Relaxed structures: Al2AsPO8

In Al2AsPO8, one Al atom in 4 was replaced by Cd or Hg. All runs used one cell of 24 atoms, in which the atoms and the lattice relaxed.

Cd substituting for Al in Al2AsPO8 (I-4), 1 in 4, spin-polarized, relaxed in PBEsol (VASP):
24
Lattice="-7.2317 0.0094 0.1088 0.0089 -7.3909 0.1263 3.5044 -3.835 7.6931" pbc="T T T"
Al -3.695 -3.57 0.136
O -4.977 -2.651 0.897
O -1.868 -6.679 0.979
O -2.521 -3.967 1.372
O -6.149 -7.992 1.916
As -2.013 -5.422 2.092
P -5.332 -1.838 2.149
O -0.521 -5.099 2.847
O -4.025 -8.742 2.955
O 1.105 -2.722 3.012
O -3.207 -5.877 3.224
Al 0.165 -3.884 3.912
Al -3.589 -7.402 4.007
O -1.129 -3.107 4.783
O -2.137 -7.885 4.878
O -5.035 -7.062 4.952
O 1.29 -4.702 4.971
As -1.85 -9.276 5.827
P 1.734 -5.931 5.778
O -3.361 -9.789 6.392
O 0.525 -6.415 6.588
O 2.928 -5.604 6.676
O -0.809 -8.883 7.114
Cd 3.481 -11.192 7.818

Hg substituting for Al in Al2AsPO8 (I-4), 1 in 4, spin-polarized, relaxed in PBEsol (VASP):
24
Lattice="-6.6943 0.0961 0.1139 0.1014 -7.6383 0.1456 3.287 -4.0219 7.7147" pbc="T T T"
Al -3.392 -3.599 0.199
O -1.581 -6.655 0.949
O -4.74 -2.739 0.92
O -2.354 -4.028 1.541
O 0.221 -1.221 1.682
P -5.139 -1.858 2.107
As -1.703 -5.472 2.152
O -3.9 -8.498 2.531
O -0.183 -5.122 2.824
O 1.308 -2.764 3.271
O -2.753 -6.012 3.379
Al -3.288 -7.592 3.898
Al 0.353 -3.997 4.059
O -1.965 -8.424 4.7
O 2.045 -7.358 4.859
O -0.984 -3.32 4.957
O 1.389 -4.897 5.127
As -1.66 -9.647 5.833
P 1.845 -6.177 5.833
O -3.175 -10.167 6.444
O -3.454 -5.843 6.579
O 0.764 -6.551 6.851
O -0.669 -9.062 7.082
Hg -3.356 -3.994 7.783
